Relaxed structures: Sn2Si4C5Ge

Shear strain was applied to Sn2Si4C5Ge between [010] and [100]. The strain is the decrease of the right angle between them, in hundredths of a radian. Indices refer to the conventional cell of the ordered crystal (Cm). Only the atoms relaxed in the strained cells.

Sn2Si4C5Ge (Cm), relaxed in rev-vdW-DF2 (CP2K):
{"group": "Cm", "cell": {"a": 12.777, "b": 3.354, "c": 8.148, "beta": 106.02}, "sites": [["C", "2a", 0.1054, 0, 0.5659], ["C", "2a", 0.2834, 0.5, 0.9095], ["C", "2a", 0.3149, 0.5, 0.5408], ["C", "2a", 0.4245, 0, 0.2086], ["C", "2a", 0.4693, 0, 0.8447], ["Ge", "2a", 0.1576, 0, 0.1779], ["Si", "2a", 0.0305, 0.5, 0.0877], ["Si", "2a", 0.229, 0, 0.4799], ["Si", "2a", 0.294, 0, 0.0363], ["Si", "2a", 0.387, 0.5, 0.7792], ["Sn", "2a", 0.1139, 0.5, 0.7358], ["Sn", "2a", 0.4405, 0.5, 0.3836]]}

Sn2Si4C5Ge (Cm), +2.25% shear strain between [010] and [100], relaxed in r2SCAN (our DFT code):
12
Lattice="-3.3419 -0.0373 0 1.7426 6.3314 0.0047 -0.0251 -2.215 -7.7603" pbc="T T T"
C -1.642 1.536 -7.051
C 0.029 4.07 -6.55
Si -1.645 3.149 -6.04
Sn -1.663 -0.207 -5.709
C 0.008 0.069 -4.395
C -1.651 2.771 -4.179
Si 0.017 1.828 -3.703
Sn -1.61 4.691 -2.975
C 0.062 4.89 -1.635
Ge 0.001 1.581 -1.373
Si -1.666 0.187 -0.696
Si 0.054 3.62 -0.285

Sn2Si4C5Ge (Cm), +2.25% shear strain between [010] and [100], relaxed in PBEsol (our DFT code):
12
Lattice="-3.3121 -0.0373 0 1.7271 6.3459 0.0007 -0.0249 -2.2152 -7.7641" pbc="T T T"
C -1.625 1.545 -7.049
C 0.024 4.078 -6.551
Si -1.632 3.16 -6.043
Sn -1.647 -0.21 -5.725
C 0.009 0.067 -4.395
C -1.639 2.779 -4.184
Si 0.018 1.837 -3.728
Sn -1.595 4.7 -2.989
C 0.062 4.905 -1.635
Ge 0.002 1.612 -1.389
Si -1.649 0.163 -0.678
Si 0.057 3.641 -0.273

Sn2Si4C5Ge (Cm), +2.25% shear strain between [010] and [100], relaxed in rev-vdW-DF2 (CP2K):
12
Lattice="-3.352 -0.0377 0 1.7479 6.4096 0.0037 -0.0252 -2.2411 -7.8351" pbc="T T T"
C -1.645 1.565 -7.124
C 0.029 4.105 -6.615
Si -1.65 3.181 -6.103
Sn -1.668 -0.212 -5.765
C 0.009 0.079 -4.433
C -1.657 2.794 -4.236
Si 0.017 1.851 -3.759
Sn -1.614 4.752 -3.003
C 0.063 4.958 -1.63
Ge 0 1.617 -1.394
Si -1.673 0.173 -0.686
Si 0.057 3.677 -0.282

Sn2Si4C5Ge (Cm), +4.5% shear strain between [010] and [100], relaxed in r2SCAN (our DFT code):
12
Lattice="-3.3419 -0.0745 -0.0001 1.8143 6.35 0.0047 -0.0502 -2.215 -7.7603" pbc="T T T"
C -1.613 1.516 -7.051
C 0.06 4.07 -6.551
Si -1.618 3.13 -6.041
Sn -1.655 -0.226 -5.708
C 0.016 0.068 -4.394
C -1.631 2.754 -4.18
Si 0.034 1.828 -3.703
Sn -1.548 4.672 -2.974
C 0.124 4.89 -1.634
Ge 0.001 1.583 -1.375
Si -1.662 0.168 -0.696
Si 0.109 3.62 -0.284

Sn2Si4C5Ge (Cm), +4.5% shear strain between [010] and [100], relaxed in PBEsol (our DFT code):
12
Lattice="-3.3121 -0.0747 0 1.7981 6.3645 0.0007 -0.0497 -2.2152 -7.7641" pbc="T T T"
C -1.595 1.526 -7.049
C 0.05 4.079 -6.552
Si -1.606 3.141 -6.044
Sn -1.638 -0.228 -5.724
C 0.019 0.067 -4.394
C -1.622 2.762 -4.185
Si 0.036 1.837 -3.728
Sn -1.533 4.681 -2.988
C 0.124 4.904 -1.634
Ge 0 1.612 -1.39
Si -1.647 0.143 -0.678
Si 0.113 3.64 -0.274

Sn2Si4C5Ge (Cm), +4.5% shear strain between [010] and [100], relaxed in rev-vdW-DF2 (CP2K):
12
Lattice="-3.352 -0.0754 0 1.8198 6.4285 0.0037 -0.0503 -2.2411 -7.8351" pbc="T T T"
C -1.615 1.546 -7.123
C 0.058 4.106 -6.616
Si -1.623 3.162 -6.103
Sn -1.659 -0.231 -5.764
C 0.018 0.079 -4.432
C -1.637 2.777 -4.237
Si 0.035 1.851 -3.759
Sn -1.553 4.733 -3.002
C 0.125 4.958 -1.629
Ge -0.002 1.619 -1.395
Si -1.671 0.153 -0.685
Si 0.113 3.677 -0.282

Sn2Si4C5Ge (Cm), +6.75% shear strain between [010] and [100], relaxed in r2SCAN (our DFT code):
12
Lattice="-3.3419 -0.1118 -0.0001 1.886 6.3687 0.0047 -0.0753 -2.215 -7.7603" pbc="T T T"
C -1.584 1.497 -7.05
C 0.09 4.071 -6.553
Si -1.591 3.11 -6.042
Sn -1.646 -0.246 -5.708
C 0.025 0.067 -4.392
C -1.61 2.737 -4.182
Si 0.052 1.827 -3.704
Sn -1.487 4.653 -2.973
C 0.186 4.89 -1.632
Ge 0.001 1.586 -1.376
Si -1.659 0.148 -0.696
Si 0.163 3.62 -0.284

Sn2Si4C5Ge (Cm), +6.75% shear strain between [010] and [100], relaxed in PBEsol (our DFT code):
12
Lattice="-3.3121 -0.112 0 1.8691 6.3832 0.0007 -0.0746 -2.2152 -7.7641" pbc="T T T"
C -1.565 1.506 -7.048
C 0.078 4.081 -6.554
Si -1.578 3.122 -6.045
Sn -1.627 -0.247 -5.722
C 0.029 0.067 -4.392
C -1.603 2.746 -4.187
Si 0.056 1.837 -3.727
Sn -1.471 4.663 -2.987
C 0.187 4.903 -1.633
Ge -0.006 1.614 -1.392
Si -1.649 0.124 -0.678
Si 0.169 3.639 -0.274

Sn2Si4C5Ge (Cm), +6.75% shear strain between [010] and [100], relaxed in rev-vdW-DF2 (CP2K):
12
Lattice="-3.352 -0.1131 -0.0001 1.8917 6.4474 0.0037 -0.0755 -2.2411 -7.8351" pbc="T T T"
C -1.585 1.526 -7.123
C 0.087 4.106 -6.617
Si -1.596 3.142 -6.104
Sn -1.649 -0.25 -5.764
C 0.028 0.078 -4.43
C -1.616 2.759 -4.238
Si 0.054 1.851 -3.759
Sn -1.491 4.714 -3.002
C 0.188 4.957 -1.628
Ge -0.005 1.621 -1.397
Si -1.672 0.132 -0.684
Si 0.169 3.676 -0.282
